Relaxed structures from a DFT study of Cr on Te's site in TeO2 (P41212)

They can include metastable forms and reference structures, such as a clean host or a free molecule. Learned potentials proposed many of the starting structures, and made any amorphous part.

A periodic cell (CrO32Te15, charge +2), relaxed in r2SCAN:
48
Lattice="-9.6885 0 0 0 -9.6885 0 -4.8443 -4.8443 7.7035" pbc="T T T"
Te -4.702 -9.557 0.011
Cr -9.312 -9.313 0
Te -4.658 -4.658 0.001
O -7.876 -5.951 0.522
O -3.058 -6.025 0.461
O -3.164 -1.168 0.484
O -8.717 -1.162 0.569
O -8.971 -8.344 1.23
O -4.145 -8.425 1.407
O -4.081 -3.6 1.446
O -9.058 -3.629 1.48
Te -2.549 -7.124 1.898
Te -7.631 -2.219 1.898
Te -2.559 -2.242 1.917
Te -7.218 -6.944 1.971
O -6.219 -10.39 2.432
O -10.98 -10.248 2.439
O -6.005 -5.445 2.401
O -10.98 -5.527 2.459
O -3.7 -11.439 3.33
O -8.459 -6.555 3.322
O -3.691 -6.615 3.313
O -8.61 -11.441 3.408
Te -9.861 -9.706 3.828
Te -5.05 -9.894 3.852
Te -9.835 -4.992 3.851
Te -4.864 -5.017 3.874
O -6.598 -3.762 4.294
O -11.459 -8.532 4.391
O -6.592 -8.541 4.375
O -11.398 -3.614 4.382
O -10.369 -6.135 5.246
O -5.546 -11.061 5.272
O -10.291 -10.846 5.301
O -5.406 -6.132 5.267
Te -11.788 -12.061 5.733
Te -7.063 -12.473 5.806
Te -11.967 -7.391 5.808
Te -7.086 -7.402 5.789
O -8.472 -4.215 6.225
O -13.268 -8.989 6.298
O -8.443 -8.926 6.26
O -13.183 -4.128 6.478
O -6.004 -13.555 7.133
O -10.793 -12.718 7.181
O -6.01 -8.006 7.221
O -10.868 -7.902 7.245
Te -14.401 -9.544 7.692

A periodic cell (CrO32Te15, atomic moments summing to 1.8 μB), relaxed in r2SCAN:
48
Lattice="-9.6885 0 0 0 -9.6885 0 -4.8443 -4.8443 7.7035" pbc="T T T"
Te -4.724 -9.555 0.004
Cr -9.311 -9.27 0.087
O -3.072 -6.039 0.485
O -7.903 -5.941 0.534
O -3.13 -1.168 0.476
O -8.283 -1.104 0.495
O -4.147 -8.439 1.409
O -8.946 -8.326 1.408
O -9.061 -3.578 1.432
O -4.109 -3.592 1.404
Te -2.554 -7.143 1.921
Te -7.543 -2.207 1.854
Te -2.544 -2.247 1.907
Te -7.294 -7.003 1.967
O -10.956 -10.308 2.396
O -6.175 -10.333 2.424
O -10.94 -5.538 2.444
O -6.031 -5.456 2.427
O -3.71 -11.437 3.299
O -3.683 -6.609 3.324
O -8.571 -11.44 3.355
O -8.442 -6.517 3.374
Te -5.022 -9.872 3.85
Te -9.846 -9.81 3.846
Te -9.846 -4.965 3.862
Te -4.93 -4.985 3.906
O -6.589 -3.769 4.349
O -6.602 -8.559 4.39
O -11.472 -8.535 4.361
O -11.448 -3.679 4.36
O -5.492 -11.033 5.267
O -10.345 -10.924 5.262
O -5.462 -6.162 5.264
O -10.355 -6.125 5.252
Te -7.055 -12.419 5.843
Te -11.993 -12.265 5.797
Te -11.982 -7.398 5.77
Te -7.107 -7.399 5.782
O -8.479 -4.195 6.25
O -13.292 -8.977 6.29
O -8.433 -8.971 6.275
O -13.242 -4.086 6.3
O -6.011 -13.264 7.187
O -10.838 -12.78 7.207
O -6.024 -7.981 7.217
O -10.875 -7.939 7.198
Te -14.405 -9.538 7.697
Te -9.528 -9.531 7.694

A periodic cell (CrO32Te15, charge -2, atomic moments summing to 3.4 μB), relaxed in r2SCAN:
48
Lattice="-9.6885 0 0 0 -9.6885 0 -4.8443 -4.8443 7.7035" pbc="T T T"
Cr -9.252 -9.232 0.004
Te -9.559 -4.724 0.007
Te -4.699 -4.697 0.005
O -3.087 -6.017 0.516
O -8.059 -1.09 0.481
O -3.077 -1.131 0.517
O -8.106 -6.096 0.575
O -4.179 -8.406 1.391
O -9.006 -3.59 1.407
O -4.131 -3.566 1.389
O -9.08 -8.427 1.788
Te -7.468 -2.195 1.848
Te -2.531 -7.165 1.91
Te -2.514 -2.235 1.932
Te -7.57 -7.259 1.996
O -6.125 -10.298 2.434
O -10.845 -5.581 2.403
O -6.088 -5.513 2.405
O -11.021 -10.348 2.517
O -8.56 -11.429 3.32
O -3.734 -11.442 3.294
O -3.619 -6.596 3.321
O -8.435 -6.518 3.522
Te -4.982 -9.814 3.843
Te -9.803 -4.958 3.849
Te -4.987 -4.975 3.817
Te -9.816 -9.84 3.893
O -11.385 -3.603 4.177
O -6.617 -8.583 4.404
O -11.447 -8.482 4.39
O -6.582 -3.729 4.402
O -5.461 -10.965 5.248
O -5.492 -6.196 5.18
O -10.353 -10.947 5.298
O -10.421 -6.011 5.284
Te -12.112 -12.421 5.708
Te -7.033 -12.295 5.849
Te -12.017 -7.385 5.795
Te -7.077 -7.36 5.774
O -13.291 -4.235 5.918
O -13.248 -9.022 6.319
O -8.414 -8.97 6.326
O -8.415 -4.155 6.315
O -10.947 -12.969 7.12
O -5.913 -12.838 7.229
O -10.867 -7.92 7.194
O -5.973 -7.933 7.185
Te -9.558 -14.408 7.7

A periodic cell (CrO32Te15, charge -1, atomic moments summing to 2.7 μB), relaxed in r2SCAN:
48
Lattice="-9.6885 0 0 0 -9.6885 0 -4.8443 -4.8443 7.7035" pbc="T T T"
Te -4.722 -9.549 0
Cr -9.358 -9.349 0.009
Te -9.55 -4.716 0.003
Te -4.695 -4.694 0.004
O -7.968 -5.998 0.518
O -3.093 -6.021 0.514
O -3.101 -1.153 0.483
O -8.151 -1.135 0.494
O -4.152 -8.431 1.406
O -9.023 -3.601 1.426
O -4.127 -3.567 1.397
O -8.966 -8.374 1.489
Te -7.461 -7.17 1.926
Te -2.553 -7.148 1.93
Te -7.486 -2.219 1.857
Te -2.53 -2.247 1.908
O -10.95 -10.322 2.39
O -6.145 -10.321 2.443
O -10.92 -5.539 2.432
O -6.069 -5.492 2.451
O -8.566 -11.44 3.332
O -3.693 -11.424 3.299
O -3.667 -6.607 3.341
O -8.485 -6.565 3.399
Te -9.813 -9.827 3.828
Te -4.995 -9.842 3.856
Te -9.822 -4.979 3.855
Te -4.979 -4.974 3.876
O -11.422 -3.662 4.313
O -6.588 -8.556 4.409
O -11.455 -8.522 4.363
O -6.597 -3.736 4.378
O -10.338 -10.927 5.243
O -5.469 -11.004 5.262
O -10.376 -6.09 5.269
O -5.478 -6.127 5.299
Te -12.024 -12.31 5.775
Te -7.067 -12.337 5.846
Te -11.993 -7.401 5.77
Te -7.097 -7.379 5.79
O -13.248 -4.111 6.219
O -13.287 -8.992 6.292
O -8.424 -8.972 6.304
O -8.462 -4.173 6.272
O -6.001 -13.008 7.222
O -10.861 -12.82 7.189
O -10.875 -7.944 7.192
O -6.009 -7.948 7.221

A periodic cell (CrO32Te15, charge +1, atomic moments summing to 0.9 μB), relaxed in r2SCAN:
48
Lattice="-9.6885 0 0 0 -9.6885 0 -4.8443 -4.8443 7.7035" pbc="T T T"
Te -4.696 -9.555 0.011
Te -4.671 -4.671 0.001
O -3.062 -6.028 0.478
O -7.879 -5.937 0.519
O -3.149 -1.168 0.488
O -8.541 -1.125 0.546
O -8.942 -8.331 1.326
O -4.135 -8.43 1.41
O -4.1 -3.595 1.432
O -9.064 -3.607 1.464
Te -2.546 -7.129 1.913
Te -7.607 -2.2 1.867
Te -2.554 -2.246 1.921
Te -7.263 -6.987 1.954
O -6.203 -10.355 2.427
O -10.996 -10.283 2.449
O -6.025 -5.451 2.412
O -10.962 -5.522 2.459
O -3.715 -11.448 3.319
O -3.684 -6.613 3.321
O -8.458 -6.548 3.336
O -8.599 -11.427 3.38
Te -9.852 -9.748 3.827
Te -5.041 -9.885 3.852
Te -9.824 -4.981 3.854
Te -4.905 -5.006 3.879
O -6.584 -3.752 4.324
O -6.602 -8.558 4.387
O -11.457 -8.525 4.384
O -11.39 -3.615 4.367
O -10.364 -6.119 5.249
O -5.512 -11.046 5.279
O -10.297 -10.867 5.293
O -5.44 -6.151 5.257
Te -11.832 -12.11 5.75
Te -7.048 -12.447 5.836
Te -11.973 -7.388 5.793
Te -7.092 -7.398 5.785
O -8.452 -4.218 6.243
O -13.276 -8.977 6.296
O -8.44 -8.944 6.274
O -13.175 -4.101 6.37
O -5.97 -13.381 7.155
O -10.783 -12.723 7.185
O -6.013 -7.993 7.218
O -10.873 -7.908 7.228
Cr -14.099 -14.098 7.7
Te -14.4 -9.539 7.695

A periodic cell (CrO32Te15, charge +2), relaxed in r2SCAN:
48
Lattice="-9.6885 0 0 0 -9.6885 0 -4.8443 -4.8443 7.7035" pbc="T T T"
Te -9.443 -4.732 0.033
O -9.733 -0.981 0.14
O -2.956 -6.199 0.386
O -7.803 -6.042 0.482
O -3.087 -1.22 0.474
O -8.861 -8.507 1.251
O -4.094 -8.511 1.431
O -4.001 -3.732 1.431
O -8.901 -3.608 1.453
Te -2.474 -7.228 1.879
Te -7.234 -7.08 1.935
Te -2.493 -2.278 1.928
O -6.05 -5.468 2.401
Te -7.239 -2.599 2.417
O -10.989 -5.586 2.48
O -6.158 -10.572 2.563
O -11.076 -10.322 2.569
O -3.712 -11.56 3.318
O -8.476 -6.657 3.278
O -3.684 -6.694 3.266
O -8.585 -11.532 3.448
Te -9.836 -9.788 3.846
Te -9.81 -5.053 3.848
Te -4.778 -5.139 3.779
Te -4.943 -9.935 3.895
O -6.681 -3.494 4.145
O -6.528 -8.607 4.33
O -11.332 -3.659 4.348
O -11.372 -8.505 4.416
O -5.496 -6.141 5.158
O -10.293 -10.894 5.332
O -10.308 -6.138 5.301
O -5.472 -11.021 5.352
Te -11.798 -12.184 5.752
Te -7.184 -12.193 5.811
Te -7.048 -7.494 5.763
Te -11.894 -7.456 5.878
O -8.414 -9.039 6.213
O -8.344 -4.152 6.237
O -13.169 -9.039 6.3
O -13.133 -4.254 6.37
O -5.961 -13.041 7.026
O -10.754 -12.806 7.184
O -5.974 -8.151 7.155
O -10.76 -7.968 7.294
Cr -14.277 -14.01 7.551
Te -9.445 -14.435 7.677
Te -9.49 -9.558 7.668

A periodic cell (CrO32Te15, charge +2), relaxed in r2SCAN:
48
Lattice="-9.6885 0 0 0 -9.6885 0 -4.8443 -4.8443 7.7035" pbc="T T T"
Te -4.814 -9.517 0
Te -4.859 -4.822 0.119
Te -9.575 -4.697 0.053
Cr -9.288 -9.436 0.204
O -3.371 -1.275 0.349
O -0.806 -0.738 0.448
O -3.193 -5.986 0.49
O -7.926 -5.885 0.618
O -7.926 -0.951 0.556
O -9.123 -3.391 1.336
O -4.178 -8.425 1.414
O -4.131 -3.64 1.441
O -9.02 -8.41 1.474
Te -2.66 -2.341 1.696
Te -2.567 -7.148 1.871
Te -7.32 -7.022 1.983
Te -7.533 -2.181 1.962
O -6.085 -10.409 2.433
O -10.893 -5.54 2.402
O -5.972 -5.523 2.454
O -3.438 -11.218 3.199
O -8.675 -11.302 3.354
O -3.592 -6.613 3.356
O -8.416 -6.533 3.425
Te -4.992 -9.856 3.861
Te -9.872 -4.998 3.894
Te -4.906 -5.052 3.976
Te -9.569 -9.641 4.377
O -6.762 -8.7 4.415
O -11.531 -3.779 4.426
O -11.343 -8.663 4.555
O -6.562 -3.999 4.555
O -5.375 -11.147 5.161
O -5.385 -6.443 5.186
O -10.353 -6.185 5.271
O -10.342 -11.053 5.353
Te -11.988 -12.207 5.731
Te -7.054 -7.335 5.702
Te -7.006 -12.398 5.882
Te -11.992 -7.436 5.864
O -8.758 -9.149 6.15
O -13.35 -8.966 6.302
O -8.546 -4.082 6.31
O -13.554 -4.251 6.377
O -11.045 -12.769 7.246
O -6.282 -8.176 7.196
O -10.937 -7.979 7.339
O -5.989 -12.792 7.371

A periodic cell (CrO32Te15, charge +1, atomic moments summing to 0.9 μB), relaxed in r2SCAN:
48
Lattice="-9.6885 0 0 0 -9.6885 0 -4.8443 -4.8443 7.7035" pbc="T T T"
Te -4.672 -9.57 0.017
Te -9.525 -4.753 0.004
Te -4.673 -4.664 0.006
O -8.52 -1.261 0.426
O -7.885 -6.017 0.526
O -3.106 -6.029 0.51
O -3.157 -1.232 0.491
O -8.911 -8.556 1.225
O -4.107 -8.464 1.429
O -9.002 -3.681 1.476
O -4.155 -3.615 1.472
Te -7.593 -2.214 1.83
Te -7.364 -7.116 1.961
Te -2.569 -7.112 1.956
Te -2.578 -2.284 1.956
O -11.043 -10.302 2.44
O -6.228 -10.311 2.451
O -11.041 -5.453 2.479
O -6.137 -5.601 2.575
O -3.733 -11.466 3.349
O -8.651 -11.423 3.303
O -8.652 -6.698 3.263
O -3.726 -6.64 3.376
Te -9.826 -9.741 3.739
Te -9.819 -5.009 3.836
Te -5.033 -9.869 3.851
Te -4.944 -4.996 3.916
O -6.585 -3.718 4.325
O -11.302 -3.532 4.343
O -11.429 -8.533 4.373
O -6.517 -8.427 4.408
O -5.548 -10.985 5.29
O -10.22 -10.815 5.282
O -10.414 -6.079 5.262
O -5.355 -5.953 5.506
Te -11.722 -12.03 5.729
Te -7.06 -12.405 5.84
Te -11.975 -7.416 5.785
Te -7.072 -7.385 5.87
O -13.242 -9.038 6.308
O -8.399 -8.909 6.31
O -8.389 -4.26 6.277
O -13.11 -4.101 6.356
O -5.921 -13.169 7.17
O -10.722 -12.71 7.161
O -10.852 -7.909 7.217
O -5.981 -8.014 7.264
Cr -14.122 -14.239 7.509

A periodic cell (CrO32Te15, charge -1, atomic moments summing to 2.7 μB), relaxed in r2SCAN:
48
Lattice="-9.6885 0 0 0 -9.6885 0 -4.8443 -4.8443 7.7035" pbc="T T T"
Te -4.714 -9.546 0.011
Te -9.529 -4.719 0.017
Te -4.672 -4.7 0.034
Cr -9.382 -9.358 0.102
O -7.934 -5.977 0.533
O -3.073 -6.013 0.541
O -3.076 -1.152 0.47
O -8.119 -1.105 0.547
O -4.133 -8.433 1.416
O -9.011 -3.585 1.43
O -4.095 -3.547 1.404
O -8.96 -8.325 1.538
Te -7.428 -7.155 1.94
Te -2.525 -7.157 1.942
Te -7.46 -2.227 1.876
Te -2.489 -2.239 1.89
O -10.838 -10.303 2.291
O -10.874 -5.565 2.444
O -6.011 -5.476 2.443
O -6.093 -10.35 2.456
O -3.602 -11.378 3.303
O -8.519 -11.455 3.365
O -3.632 -6.608 3.357
O -8.41 -6.521 3.427
Te -9.782 -9.845 3.819
Te -4.968 -9.85 3.878
Te -9.809 -4.983 3.884
Te -4.948 -4.991 3.903
O -11.445 -8.542 4.35
O -6.59 -8.601 4.424
O -11.463 -3.76 4.369
O -6.576 -3.764 4.412
O -10.373 -10.972 5.18
O -5.42 -11.042 5.27
O -5.467 -6.177 5.284
O -10.325 -6.141 5.277
Te -12.041 -12.351 5.799
Te -11.964 -7.419 5.765
Te -7.094 -7.407 5.792
Te -7.047 -12.344 5.863
O -13.283 -8.992 6.294
O -8.419 -8.995 6.314
O -8.468 -4.165 6.275
O -13.277 -4.115 6.302
O -10.851 -12.817 7.208
O -10.869 -7.965 7.202
O -6.012 -7.961 7.237
O -6.019 -13.017 7.271

A periodic cell (CrO32Te15, charge -1, atomic moments summing to 2.7 μB), relaxed in r2SCAN:
48
Lattice="-9.6885 0 0 0 -9.6885 0 -4.8443 -4.8443 7.7035" pbc="T T T"
O -8.191 -1.273 0.389
O -7.972 -6.084 0.484
O -3.127 -6.087 0.507
O -3.113 -1.239 0.471
O -8.955 -8.545 1.326
O -4.135 -8.506 1.419
O -8.984 -3.713 1.437
O -4.17 -3.639 1.396
Te -7.51 -2.262 1.821
Te -7.548 -7.305 1.885
Te -2.578 -2.321 1.93
Te -2.573 -7.171 1.951
O -11.052 -10.385 2.449
O -11.018 -5.506 2.433
O -6.228 -10.292 2.453
O -6.168 -5.639 2.613
O -8.628 -11.487 3.268
O -3.789 -11.51 3.282
O -8.694 -6.739 3.282
O -3.698 -6.667 3.371
Te -9.837 -9.851 3.793
Te -5.01 -9.862 3.826
Te -9.82 -5.038 3.811
Te -5.009 -4.988 3.907
O -11.447 -8.542 4.346
O -6.607 -3.708 4.336
O -11.314 -3.595 4.278
O -6.484 -8.448 4.425
O -5.528 -10.972 5.257
O -10.284 -10.892 5.28
O -10.415 -6.09 5.257
O -5.426 -5.967 5.522
Te -11.973 -12.322 5.766
Te -7.081 -12.345 5.828
Te -11.995 -7.429 5.756
Te -7.063 -7.368 5.848
O -13.137 -4.169 6.126
O -13.278 -9.042 6.287
O -8.369 -8.974 6.315
O -8.421 -4.23 6.282
O -5.938 -13.008 7.137
O -10.81 -12.833 7.183
O -10.85 -7.979 7.155
O -5.983 -7.968 7.265
Cr -14.228 -14.328 7.509
Te -9.555 -14.435 7.693
Te -14.384 -9.628 7.691
Te -9.544 -9.57 7.661

A periodic cell (CrO64Te31, charge +2), relaxed in r2SCAN:
96
Lattice="0 9.6885 -7.7035 9.6885 0 -7.7035 -9.6885 0 -7.7035" pbc="T T T"
O -1.446 9.14 -20.592
O 0.949 7.885 -19.775
Te 4.575 9.531 -19.343
Te -0.3 9.619 -19.188
O -1.726 5.946 -18.688
O 4.075 8.408 -17.902
O -0.774 8.481 -17.778
Te 2.545 7.134 -17.39
Te -2.309 7.073 -17.303
O -3.603 5.455 -16.836
O 1.233 5.486 -16.84
O 3.661 6.594 -15.968
O -1.186 6.56 -15.878
Cr 0.289 0.454 -15.41
Te -4.728 4.934 -15.405
Te 0.157 5.013 -15.375
Te 5.006 5.037 -15.4
O -3.071 3.665 -14.921
O -3.14 8.539 -14.895
O 1.755 8.577 -14.903
O 6.574 8.55 -14.911
O 1.846 3.811 -14.819
O -9.034 8.539 -14.845
O 0.633 1.395 -14.158
O -4.18 6.059 -13.993
O 0.67 6.189 -13.994
O 5.525 6.171 -14.002
Te -7.822 7.491 -13.616
Te -2.591 2.588 -13.456
Te -2.608 7.394 -13.488
Te 2.302 7.422 -13.519
Te 7.124 7.461 -13.48
Te 2.454 2.768 -13.381
O -6.121 4.216 -13.017
O -1.249 4.158 -12.953
O -1.211 8.936 -12.987
O -6.29 9.007 -13.01
O 3.578 9.051 -12.975
O 3.737 4.182 -12.93
O -3.721 3.168 -12.081
O 5.952 7.892 -12.055
O -3.76 7.955 -12.112
O 1.233 3.208 -12.033
O 1.224 7.929 -12.044
O 6.077 3.047 -11.903
Te -4.995 4.831 -11.66
Te -0.107 9.444 -11.565
Te 4.737 9.521 -11.568
Te 9.548 4.599 -11.461
Te -0.181 4.769 -11.53
Te 4.825 4.708 -11.431
O 3.045 1.205 -11.058
O -6.651 6.004 -11.129
O -1.8 6.018 -11.073
O 3.152 5.967 -11.051
O -6.52 1.204 -11.005
O -1.775 1.255 -10.994
O -5.462 3.686 -10.176
O 9.006 3.401 -10.092
O -0.679 3.638 -10.102
O 4.205 3.576 -10.084
O -0.61 8.346 -10.127
O 4.15 8.422 -10.149
Te 7.363 2.086 -9.662
Te -6.918 2.473 -9.691
Te 2.611 7.091 -9.654
Te 2.523 2.273 -9.599
Te -2.262 7.135 -9.614
Te -2.303 2.346 -9.535
O 6.009 0.634 -9.175
O -3.529 0.711 -9.069
O 1.23 0.699 -9.12
O -3.567 5.535 -9.124
O 1.271 5.502 -9.095
O -8.337 0.713 -8.877
O 8.483 1.06 -8.294
O 3.65 1.716 -8.195
O -1.136 1.809 -8.166
O -5.91 1.868 -8.227
O -1.177 6.502 -8.217
O 3.712 6.572 -8.225
Te 0.104 4.908 -7.755
Te 4.946 0.128 -7.678
Te -4.689 0.184 -7.679
Te 0.137 0.153 -7.676
O 1.715 3.655 -7.188
O -3.109 3.694 -7.092
O 5.512 1.274 -6.299
O -4.214 1.269 -6.22
O 0.681 1.259 -6.244
O 0.595 5.998 -6.242
Te 2.279 2.541 -5.78
Te -2.543 2.549 -5.712
O -1.248 4.082 -5.195
O 1.219 3.071 -4.311
O -1.821 1.027 -3.391

A periodic cell (CrO64Te31, atomic moments summing to 1.8 μB), relaxed in r2SCAN:
96
Lattice="0 9.6885 -7.7035 9.6885 0 -7.7035 -9.6885 0 -7.7035" pbc="T T T"
O -1.269 9.078 -20.744
O 1.076 7.934 -19.762
Te -0.188 9.566 -19.276
Te 4.636 9.55 -19.307
O -1.737 5.947 -18.704
O -0.725 8.442 -17.866
O 4.121 8.422 -17.886
Te -2.286 7.105 -17.33
Te 2.553 7.122 -17.346
O -3.6 5.514 -16.815
O 1.257 5.523 -16.812
O -1.159 6.584 -15.906
O 3.691 6.601 -15.935
Te -4.714 4.976 -15.396
Te 0.151 5.003 -15.386
Te 4.998 5.003 -15.408
Cr 0.376 0.395 -15.322
O -3.081 3.667 -14.906
O 1.801 3.755 -14.862
O -8.309 8.549 -14.914
O -3.088 8.541 -14.897
O 1.751 8.543 -14.887
O 6.566 8.515 -14.925
O 0.757 1.356 -14.001
O -4.17 6.101 -13.998
O 0.665 6.141 -13.978
O 5.54 6.126 -13.993
Te -2.566 2.557 -13.474
Te -2.576 7.414 -13.48
Te 2.296 7.411 -13.486
Te 7.139 7.432 -13.494
Te -7.571 7.461 -13.544
Te 2.382 2.674 -13.432
O -6.118 4.167 -12.972
O -1.25 4.154 -12.957
O 3.632 4.235 -12.953
O 3.59 9.013 -12.97
O -6.215 9.056 -13.01
O -1.226 8.963 -12.95
O -3.692 3.096 -12.077
O -3.728 7.965 -12.097
O 6.031 7.959 -12.066
O 5.995 3.078 -12.033
O 1.218 3.169 -12.04
O 1.199 7.924 -12.041
Te -4.998 4.716 -11.552
Te -0.149 4.725 -11.541
Te 4.756 4.71 -11.502
Te -0.116 9.501 -11.518
Te 4.709 9.554 -11.548
O -1.773 1.175 -11.056
O -6.619 5.998 -11.065
O -6.564 1.161 -11.039
O 3.069 1.18 -11.042
O -1.765 5.997 -11.038
O 3.122 5.986 -11.02
O 9.056 3.465 -10.088
O -5.482 3.598 -10.136
O -0.668 3.576 -10.138
O 4.183 3.574 -10.122
O -0.627 8.365 -10.106
O 4.177 8.414 -10.145
Te 7.469 2.087 -9.555
Te -7.135 2.258 -9.606
Te -2.291 2.29 -9.622
Te 2.549 2.284 -9.609
Te -2.265 7.135 -9.617
Te 2.564 7.125 -9.632
O 6.043 0.625 -9.16
O -8.361 0.745 -9.088
O -3.575 0.684 -9.118
O 1.259 0.682 -9.117
O -3.566 5.532 -9.112
O 1.25 5.53 -9.101
O 8.522 1.254 -8.212
O -1.161 1.747 -8.215
O 3.675 1.734 -8.202
O -5.969 1.768 -8.192
O -1.178 6.564 -8.188
O 3.665 6.599 -8.196
Te 0.139 0.144 -7.698
Te 4.962 0.116 -7.695
Te -4.707 0.156 -7.706
Te 0.12 4.97 -7.706
O -3.092 3.69 -7.166
O 1.739 3.686 -7.186
O 5.533 1.25 -6.305
O -4.177 1.264 -6.279
O 0.674 1.27 -6.289
O 0.624 6.07 -6.256
Te -2.569 2.555 -5.756
Te 2.288 2.56 -5.778
O -1.267 4.121 -5.215
O 1.165 3.061 -4.35
Te -0.136 4.625 -3.792
O -1.768 1.057 -3.35

A periodic cell (CrO64Te31, charge -2, atomic moments summing to 3.4 μB), relaxed in r2SCAN:
96
Lattice="0 9.6885 -7.7035 9.6885 0 -7.7035 -9.6885 0 -7.7035" pbc="T T T"
O -1.335 9.013 -20.659
O 1.112 7.969 -19.806
Te -0.15 9.562 -19.308
Te 4.666 9.558 -19.269
O -1.703 5.97 -18.723
O -0.722 8.419 -17.867
O 4.121 8.426 -17.867
Te -2.247 7.139 -17.335
Te 2.532 7.096 -17.327
O -3.552 5.498 -16.798
O 1.284 5.474 -16.764
O -1.133 6.63 -15.908
O 3.684 6.596 -15.922
Cr 0.402 0.401 -15.405
Te 0.117 4.949 -15.376
Te -4.697 4.991 -15.406
Te 4.967 4.967 -15.405
O -3.095 3.673 -14.864
O 1.721 8.496 -14.874
O 6.561 8.513 -14.884
O -8.041 8.584 -14.941
O -3.058 8.555 -14.901
O 1.545 3.553 -14.831
O -4.189 6.135 -14.014
O 0.673 6.067 -13.963
O 5.526 6.097 -14.006
O 0.561 1.23 -13.587
Te -7.473 7.481 -13.565
Te -2.55 2.536 -13.464
Te -2.548 7.441 -13.475
Te 2.284 7.366 -13.474
Te 7.137 7.402 -13.475
Te 2.074 2.411 -13.401
O -1.221 4.114 -12.952
O 3.607 4.194 -13.004
O 3.621 8.961 -13.01
O -6.153 9.067 -12.989
O -6.116 4.134 -12.948
O -1.271 8.966 -12.943
O -3.669 3.097 -12.057
O 5.995 3.061 -12.061
O -3.719 7.983 -12.088
O 1.197 7.909 -12.043
O 5.996 7.872 -12.049
O 1.223 3.208 -11.896
Te 4.685 4.696 -11.592
Te 4.72 9.536 -11.589
Te -4.992 4.685 -11.515
Te -0.153 4.72 -11.519
Te -0.127 9.536 -11.502
O -6.482 1.223 -11.21
O -1.777 1.198 -11.065
O -1.818 5.996 -11.059
O 3.098 6.021 -11.051
O 3.049 1.166 -11.046
O -6.627 5.996 -11.045
O 4.135 3.573 -10.158
O -0.676 8.352 -10.151
O 4.115 8.469 -10.155
O 9.068 3.537 -10.116
O -5.495 3.608 -10.103
O -0.727 3.622 -10.096
Te -7.279 2.075 -9.706
Te -2.321 2.285 -9.633
Te 2.567 2.308 -9.624
Te -2.287 7.136 -9.632
Te 2.538 7.14 -9.643
Te 7.482 2.216 -9.541
O 6.116 0.642 -9.103
O -3.619 0.673 -9.143
O 1.28 0.661 -9.092
O -3.591 5.525 -9.101
O 1.25 5.506 -9.121
O -6.137 1.542 -8.277
O 8.584 1.647 -8.165
O -1.191 1.722 -8.233
O 3.711 1.75 -8.23
O -1.176 6.559 -8.223
O 3.676 6.596 -8.243
Te -4.739 0.116 -7.731
Te 0.138 0.137 -7.702
Te 4.978 0.123 -7.699
Te 0.125 4.978 -7.705
O -3.093 3.683 -7.184
O 1.751 3.709 -7.173
O 5.505 1.247 -6.281
O -4.215 1.283 -6.342
O 0.661 1.278 -6.311
O 0.641 6.115 -6.299
Te -2.593 2.531 -5.779
Te 2.307 2.565 -5.78
O -1.263 4.12 -5.239
O 1.165 3.046 -4.357
Te -0.13 4.664 -3.838
O -1.716 1.113 -3.3
O 1.228 0.562 -1.817

A periodic cell (CrO64Te31, charge -1, atomic moments summing to 2.7 μB), relaxed in r2SCAN:
96
Lattice="0 9.6885 -7.7035 9.6885 0 -7.7035 -9.6885 0 -7.7035" pbc="T T T"
O -1.259 9.039 -20.773
O 1.1 7.931 -19.772
Te -0.159 9.543 -19.315
O -1.744 5.96 -18.726
O -0.723 8.431 -17.898
O 4.128 8.405 -17.878
Te -2.282 7.115 -17.337
Te 2.543 7.099 -17.343
O -3.585 5.513 -16.811
O 1.255 5.497 -16.812
O -1.154 6.604 -15.924
O 3.675 6.582 -15.927
Cr 0.286 0.289 -15.405
Te -4.709 4.978 -15.407
Te 0.136 4.967 -15.396
O -3.091 3.665 -14.904
O 1.706 3.678 -14.892
O -8.188 8.51 -14.917
O -3.082 8.531 -14.893
O 1.729 8.513 -14.881
O 6.572 8.506 -14.933
O -4.174 6.102 -14.004
O 0.663 6.098 -13.984
O 5.525 6.111 -14.007
O 0.692 1.303 -13.931
Te -2.56 2.539 -13.489
Te 2.195 2.491 -13.488
Te -7.515 7.445 -13.546
Te -2.571 7.405 -13.479
Te 2.269 7.387 -13.47
Te 7.129 7.413 -13.501
O -6.122 4.145 -12.971
O -1.258 4.145 -12.962
O 3.576 4.207 -12.976
O -6.18 9.041 -13.005
O 3.578 8.994 -12.98
O -1.255 8.964 -12.921
O -3.691 3.08 -12.088
O 5.977 3.067 -12.063
O -3.726 7.944 -12.09
O 6.023 7.956 -12.082
O 1.166 3.111 -12.018
O 1.165 7.914 -12.037
Te 4.687 4.69 -11.567
Te -5.036 9.537 -11.587
Te 4.689 9.552 -11.563
Te -4.996 4.683 -11.544
Te -0.135 4.687 -11.549
Te -0.142 9.526 -11.502
O -6.581 1.158 -11.093
O -1.773 1.162 -11.078
O 3.065 1.145 -11.044
O -6.618 5.975 -11.05
O -1.736 6.016 -11.032
O 3.084 5.996 -11.026
O 4.15 8.425 -10.151
O 9.043 3.507 -10.107
O -5.482 3.571 -10.137
O -0.691 3.574 -10.133
O 4.148 3.565 -10.139
O -0.649 8.421 -10.049
Te -7.199 2.19 -9.625
Te 7.445 2.17 -9.568
Te -2.299 2.267 -9.645
Te 2.555 2.278 -9.627
Te -2.275 7.126 -9.614
Te 2.543 7.126 -9.624
O 6.049 0.631 -9.16
O -8.396 0.693 -9.182
O -3.59 0.662 -9.131
O 1.259 0.66 -9.114
O -3.578 5.521 -9.108
O 1.242 5.523 -9.099
O 8.505 1.498 -8.192
O -6.015 1.698 -8.219
O -1.174 1.725 -8.233
O 3.674 1.731 -8.211
O -1.182 6.569 -8.182
O 3.668 6.596 -8.208
Te -4.719 0.133 -7.718
Te 0.134 0.131 -7.705
Te 4.963 0.113 -7.711
Te -4.71 4.976 -7.704
Te 0.115 4.962 -7.699
O -3.104 3.673 -7.185
O 1.733 3.672 -7.197
O 5.525 1.24 -6.312
O -4.189 1.252 -6.302
O 0.661 1.257 -6.296
O 0.632 6.051 -6.253
Te -2.587 2.541 -5.77
Te 2.279 2.553 -5.781
O -1.283 4.126 -5.234
O 1.144 3.061 -4.365
Te -0.151 4.65 -3.822
O -1.755 1.096 -3.34
